Relaxed structures: Cu2SnTe3

A uniaxial stress strained Cu2SnTe3 along [001]. Positive strain is tensile. The atoms and the rest of the lattice relaxed, so that the only stress is the imposed one.

Cu2SnTe3 (Cc), -1% uniaxial strain along [001], relaxed in r2SCAN (VASP):
{"group": "Cc", "cell": {"a": 7.494, "b": 13.021, "c": 7.44, "beta": 109.03}, "sites": [["Cu", "4a", 0.2503, 0.2528, 0.4986], ["Cu", "4a", 0.2654, 0.4172, 0.0004], ["Sn", "4a", 0.245, 0.0898, 0.9837], ["Te", "4a", 0.352, 0.4163, 0.3642], ["Te", "4a", 0.3901, 0.2629, 0.8613], ["Te", "4a", 0.3998, 0.0957, 0.3892]]}

Cu2SnTe3 (Cc), -1% uniaxial strain along [001], relaxed in PBEsol (VASP):
{"group": "Cc", "cell": {"a": 7.438, "b": 12.915, "c": 7.381, "beta": 109.04}, "sites": [["Cu", "4a", 0.2497, 0.2523, 0.4983], ["Cu", "4a", 0.266, 0.4174, 0.0007], ["Sn", "4a", 0.2451, 0.0896, 0.9837], ["Te", "4a", 0.3483, 0.4161, 0.3631], ["Te", "4a", 0.391, 0.2646, 0.86], ["Te", "4a", 0.4025, 0.0972, 0.3915]]}

Cu2SnTe3 (Cc), -2% uniaxial strain along [001], relaxed in r2SCAN (VASP):
{"group": "Cc", "cell": {"a": 7.486, "b": 13.075, "c": 7.365, "beta": 108.5}, "sites": [["Cu", "4a", 0.2502, 0.2524, 0.4981], ["Cu", "4a", 0.2649, 0.4174, 0.9992], ["Sn", "4a", 0.2444, 0.0899, 0.983], ["Te", "4a", 0.3521, 0.4161, 0.365], ["Te", "4a", 0.391, 0.2629, 0.8621], ["Te", "4a", 0.4001, 0.0953, 0.3898]]}

Cu2SnTe3 (Cc), -2% uniaxial strain along [001], relaxed in PBEsol (VASP):
{"group": "Cc", "cell": {"a": 7.435, "b": 12.97, "c": 7.307, "beta": 108.56}, "sites": [["Cu", "4a", 0.2348, 0.4175, 0.0005], ["Cu", "4a", 0.2503, 0.252, 0.5022], ["Sn", "4a", 0.2556, 0.0898, 0.0173], ["Te", "4a", 0.0973, 0.0968, 0.6079], ["Te", "4a", 0.1077, 0.2646, 0.139], ["Te", "4a", 0.1516, 0.416, 0.6358]]}

Cu2SnTe3 (Cc), -3% uniaxial strain along [001], relaxed in r2SCAN (VASP):
{"group": "Cc", "cell": {"a": 7.477, "b": 13.133, "c": 7.29, "beta": 107.98}, "sites": [["Cu", "4a", 0.2359, 0.4175, 0.0019], ["Cu", "4a", 0.2501, 0.2522, 0.5026], ["Sn", "4a", 0.2559, 0.09, 0.0177], ["Te", "4a", 0.0997, 0.095, 0.6094], ["Te", "4a", 0.1081, 0.263, 0.1371], ["Te", "4a", 0.1476, 0.4159, 0.634]]}

Cu2SnTe3 (Cc), -3% uniaxial strain along [001], relaxed in PBEsol (VASP):
{"group": "Cc", "cell": {"a": 7.428, "b": 13.031, "c": 7.232, "beta": 108.05}, "sites": [["Cu", "4a", 0.2356, 0.4178, 0.0017], ["Cu", "4a", 0.2509, 0.2519, 0.503], ["Sn", "4a", 0.2557, 0.0899, 0.018], ["Te", "4a", 0.0971, 0.0966, 0.607], ["Te", "4a", 0.1071, 0.2649, 0.1382], ["Te", "4a", 0.151, 0.4158, 0.6347]]}

Cu2SnTe3 (Cc), -3% uniaxial strain along [001], other dimensions held, relaxed in r2SCAN (VASP):
{"group": "Cc", "cell": {"a": 7.476, "b": 12.972, "c": 7.29, "beta": 108.98}, "sites": [["Cu", "4a", 0.2497, 0.2516, 0.4968], ["Cu", "4a", 0.2645, 0.4174, 0.999], ["Sn", "4a", 0.2438, 0.0901, 0.9817], ["Te", "4a", 0.352, 0.4158, 0.3662], ["Te", "4a", 0.3916, 0.2635, 0.8628], ["Te", "4a", 0.401, 0.0951, 0.3909]]}

Cu2SnTe3 (Cc), -3% uniaxial strain along [001], other dimensions held, relaxed in PBEsol (VASP):
{"group": "Cc", "cell": {"a": 7.417, "b": 12.863, "c": 7.232, "beta": 108.98}, "sites": [["Cu", "4a", 0.2491, 0.2511, 0.4969], ["Cu", "4a", 0.2652, 0.4176, 0.999], ["Sn", "4a", 0.2436, 0.0897, 0.9816], ["Te", "4a", 0.3484, 0.4155, 0.3651], ["Te", "4a", 0.3923, 0.2648, 0.8617], ["Te", "4a", 0.4038, 0.0966, 0.393]]}
